Relaxed structures: La3BiO

In La3BiO, one O atom in 9 was replaced by H, N or S. All runs used one cell of 45 atoms, in which the atoms and the lattice relaxed.

H substituting for O in La3BiO (R-3m), 1 in 9, relaxed in r2SCAN:
{"group": "R-3", "cell": {"a": 12.431, "c": 26.466}, "sites": [["Bi", "3a", 0, 0, 0], ["Bi", "6c", 0, 0, 0.3343], ["Bi", "18f", 0.0007, 0.3349, 0.2219], ["H", "3b", 0, 0, 0.5], ["La", "9e", 0, 0.5, 0], ["La", "18f", 0, 0.5049, 0.3325], ["La", "18f", 0.0003, 0.1666, 0.7774], ["La", "18f", 0.0009, 0.1686, 0.4442], ["La", "18f", 0.0014, 0.8338, 0.8889], ["O", "6c", 0, 0, 0.1668], ["O", "18f", 0.0025, 0.3416, 0.3877]]}

H substituting for O in La3BiO (R-3m), 1 in 9, relaxed in PBEsol:
{"group": "R-3", "cell": {"a": 12.259, "c": 26.085}, "sites": [["Bi", "3a", 0, 0, 0], ["Bi", "6c", 0, 0, 0.334], ["Bi", "18f", 0.0004, 0.3344, 0.222], ["H", "3b", 0, 0, 0.5], ["La", "9e", 0, 0.5, 0], ["La", "18f", 0, 0.4972, 0.6671], ["La", "18f", 0.0001, 0.8339, 0.2225], ["La", "18f", 0.0009, 0.8336, 0.889], ["La", "18f", 0.0009, 0.1692, 0.4439], ["O", "6c", 0, 0, 0.1665], ["O", "18f", 0.0015, 0.3383, 0.3882]]}

H substituting for O in La3BiO (R-3m), 1 in 9, relaxed in HSE06:
{"group": "R-3", "cell": {"a": 12.387, "c": 26.451}, "sites": [["Bi", "3a", 0, 0, 0], ["Bi", "6c", 0, 0, 0.3345], ["Bi", "18f", 0.0006, 0.3351, 0.2219], ["H", "3b", 0, 0, 0.5], ["La", "9e", 0, 0.5, 0], ["La", "18f", 0.0002, 0.4941, 0.6676], ["La", "18f", 0.0006, 0.1673, 0.7773], ["La", "18f", 0.0009, 0.1686, 0.4444], ["La", "18f", 0.0015, 0.834, 0.8888], ["O", "6c", 0, 0, 0.1674], ["O", "18f", 0.0026, 0.3428, 0.3875]]}

H substituting for O in La3BiO (R-3m), 1 in 9, relaxed in HSEsol:
{"group": "R-3", "cell": {"a": 12.266, "c": 26.164}, "sites": [["Bi", "3a", 0, 0, 0], ["Bi", "6c", 0, 0, 0.3344], ["Bi", "18f", 0.0008, 0.335, 0.2219], ["H", "3b", 0, 0, 0.5], ["La", "9e", 0, 0.5, 0], ["La", "18f", 0.0004, 0.4949, 0.6675], ["La", "18f", 0.0006, 0.1671, 0.7775], ["La", "18f", 0.0008, 0.1687, 0.4442], ["La", "18f", 0.0013, 0.8339, 0.889], ["O", "6c", 0, 0, 0.167], ["O", "18f", 0.0026, 0.3418, 0.3877]]}

N substituting for O in La3BiO (R-3m), 1 in 9, relaxed in r2SCAN:
{"group": "R-3", "cell": {"a": 12.42, "c": 26.432}, "sites": [["Bi", "3a", 0, 0, 0], ["Bi", "6c", 0, 0, 0.3332], ["Bi", "18f", 0, 0.6664, 0.4443], ["La", "9e", 0, 0.5, 0], ["La", "18f", 0, 0.8343, 0.5551], ["La", "18f", 0.0006, 0.4996, 0.6666], ["La", "18f", 0.0007, 0.8338, 0.889], ["La", "18f", 0.0007, 0.1668, 0.7777], ["N", "3b", 0, 0, 0.5], ["O", "6c", 0, 0, 0.1666], ["O", "18f", 0.0004, 0.3345, 0.3887]]}

N substituting for O in La3BiO (R-3m), 1 in 9, relaxed in PBEsol:
{"group": "R-3", "cell": {"a": 12.254, "c": 26.062}, "sites": [["Bi", "3a", 0, 0, 0], ["Bi", "6c", 0, 0, 0.3332], ["Bi", "18f", 0.0001, 0.3336, 0.5556], ["La", "9e", 0, 0.5, 0], ["La", "18f", 0, 0.166, 0.4448], ["La", "18f", 0.0005, 0.4993, 0.6667], ["La", "18f", 0.0006, 0.1667, 0.7777], ["La", "18f", 0.0006, 0.8337, 0.8889], ["N", "3b", 0, 0, 0.5], ["O", "6c", 0, 0, 0.1666], ["O", "18f", 0.0005, 0.335, 0.3886]]}

N substituting for O in La3BiO (R-3m), 1 in 9, relaxed in HSE06:
{"group": "R-3", "cell": {"a": 12.371, "c": 26.402}, "sites": [["Bi", "3a", 0, 0, 0], ["Bi", "6c", 0, 0, 0.3332], ["Bi", "18f", 0.0001, 0.6662, 0.4443], ["La", "9e", 0, 0.5, 0], ["La", "18f", 0.0003, 0.8345, 0.555], ["La", "18f", 0.0005, 0.8339, 0.889], ["La", "18f", 0.0008, 0.5, 0.6666], ["La", "18f", 0.0009, 0.1669, 0.7777], ["N", "3b", 0, 0, 0.5], ["O", "6c", 0, 0, 0.1667], ["O", "18f", 0.0002, 0.334, 0.3889]]}

N substituting for O in La3BiO (R-3m), 1 in 9, relaxed in HSEsol:
{"group": "R-3", "cell": {"a": 12.255, "c": 26.115}, "sites": [["Bi", "3a", 0, 0, 0], ["Bi", "6c", 0, 0, 0.3332], ["Bi", "18f", 0, 0.6663, 0.4443], ["La", "9e", 0, 0.5, 0], ["La", "18f", 0.0001, 0.8341, 0.5551], ["La", "18f", 0.0006, 0.8339, 0.8889], ["La", "18f", 0.0007, 0.4998, 0.6666], ["La", "18f", 0.0008, 0.1668, 0.7776], ["N", "3b", 0, 0, 0.5], ["O", "6c", 0, 0, 0.1667], ["O", "18f", 0.0002, 0.3344, 0.3888]]}

S substituting for O in La3BiO (R-3m), 1 in 9, relaxed in r2SCAN:
{"group": "R-3", "cell": {"a": 12.518, "c": 26.606}, "sites": [["Bi", "3a", 0, 0, 0], ["Bi", "6c", 0, 0, 0.3335], ["Bi", "18f", 0.0002, 0.6673, 0.4445], ["La", "9e", 0, 0.5, 0], ["La", "18f", 0.0006, 0.8223, 0.5591], ["La", "18f", 0.0025, 0.8374, 0.8896], ["La", "18f", 0.0028, 0.1662, 0.7776], ["La", "18f", 0.0029, 0.4977, 0.6663], ["O", "6c", 0, 0, 0.1668], ["O", "18f", 0.0016, 0.3427, 0.3872], ["S", "3b", 0, 0, 0.5]]}

S substituting for O in La3BiO (R-3m), 1 in 9, relaxed in PBEsol:
{"group": "R-3", "cell": {"a": 12.35, "c": 26.232}, "sites": [["Bi", "3a", 0, 0, 0], ["Bi", "6c", 0, 0, 0.3337], ["Bi", "18f", 0.0001, 0.3327, 0.5555], ["La", "9e", 0, 0.5, 0], ["La", "18f", 0.0001, 0.8217, 0.559], ["La", "18f", 0.0025, 0.4974, 0.6663], ["La", "18f", 0.0026, 0.1656, 0.7775], ["La", "18f", 0.0028, 0.8369, 0.8894], ["O", "6c", 0, 0, 0.1663], ["O", "18f", 0.0018, 0.3427, 0.3872], ["S", "3b", 0, 0, 0.5]]}

S substituting for O in La3BiO (R-3m), 1 in 9, relaxed in HSE06:
{"group": "R-3", "cell": {"a": 12.471, "c": 26.562}, "sites": [["Bi", "3a", 0, 0, 0], ["Bi", "6c", 0, 0, "1/3"], ["Bi", "18f", 0.0003, 0.6658, 0.1111], ["La", "9e", 0, 0.5, 0], ["La", "18f", 0.0022, 0.8381, 0.8899], ["La", "18f", 0.0022, 0.8236, 0.559], ["La", "18f", 0.0038, 0.1673, 0.7777], ["La", "18f", 0.0038, 0.4984, 0.6661], ["O", "6c", 0, 0, 0.1673], ["O", "18f", 0.0011, 0.3417, 0.3874], ["S", "3b", 0, 0, 0.5]]}

S substituting for O in La3BiO (R-3m), 1 in 9, relaxed in HSEsol:
{"group": "R-3", "cell": {"a": 12.354, "c": 26.27}, "sites": [["Bi", "3a", 0, 0, 0], ["Bi", "6c", 0, 0, 0.3335], ["Bi", "18f", 0.0006, 0.666, 0.1112], ["La", "9e", 0, 0.5, 0], ["La", "18f", 0.0015, 0.8229, 0.559], ["La", "18f", 0.0025, 0.8379, 0.8898], ["La", "18f", 0.0034, 0.1668, 0.7777], ["La", "18f", 0.0036, 0.498, 0.6662], ["O", "6c", 0, 0, 0.1669], ["O", "18f", 0.0013, 0.3422, 0.3873], ["S", "3b", 0, 0, 0.5]]}
